Computed properties of AgAlSiS4 (I-4)

The starting structure is a calculated one from the Alexandria database (agm005056298).

The geometry is from r2SCAN (our DFT code, 500 eV cutoff) under symmetry constraints. Single-point runs followed with the hybrid HSE06 (our DFT code) and PBEsol+SOC (GPAW). Values from PBEsol (our DFT code) follow a separate relaxation.

Computing times, on virtual CPUs of a shared AMD EPYC server
Method | k-points | One run
r2SCAN (our DFT code) | 6×6×6 | 46 s on 1 CPU
PBEsol (our DFT code) | 6×6×6 | 28 s on 1 CPU
PBEsol+SOC (GPAW) | 6×6×6 | not given
r2SCAN+D4 (our DFT code) | 6×6×6 | 22 s on 1 CPU
HSE06 (our DFT code) | 3×3×3 | 33 s on 1 CPU
M06-HF (VASP) | 3×3×3 | not given
One run is the wall time to compute the 7-atom cell from scratch, at fixed geometry with those k-points, plus any analysis of its bands, orbitals and charges, which differs between methods.

The formation energy's elemental references include the S8 molecule.

The crystal is tetragonal (I-4). Its primitive cell in POSCAR format:
AgAlSiS4
1.0
-2.8658 -2.8658 4.7134
2.8658 2.8658 4.7134
-2.8658 2.8658 -4.7134
Al Si S Ag
1 1 4 1
Direct
0.5 0.5 0
0.25 0.75 0.5
0.1583 0.6167 0.047
0.3833 0.4303 0.5416
0.5697 0.1113 0.953
0.8887 0.8417 0.4584
0 0 0

Al has 4 S at 2.27 Å; Si has 4 S at 2.13 Å; Ag has 4 S at 2.55 Å.

Property | Method and value
Band gap (eV) | r2SCAN gives 3.36, HSE06 gives 4.03, PBEsol gives 2.76, PBEsol+SOC gives 2.64
Formation energy (eV/atom) | r2SCAN gives −0.863, PBEsol gives −0.728
Volume per atom (Å³) | r2SCAN gives 22.12, PBEsol gives 21.36
Mean static permittivity | r2SCAN gives 7.4, PBEsol gives 8.1
Bulk modulus (GPa) | PBEsol gives 43
Harmonic-mean electron mass (m_e) | r2SCAN gives 0.356, PBEsol+SOC gives 0.299

In r2SCAN the gap is indirect; the valence edge is mainly S p and Ag d. M06-HF typically makes a semiconductor's gap 4.5 eV too wide. The hybrid M06-HF in the program VASP disagrees on the band gap, giving 8.99 eV.

At 0 K, r2SCAN finds no imaginary vibration at the zone centre.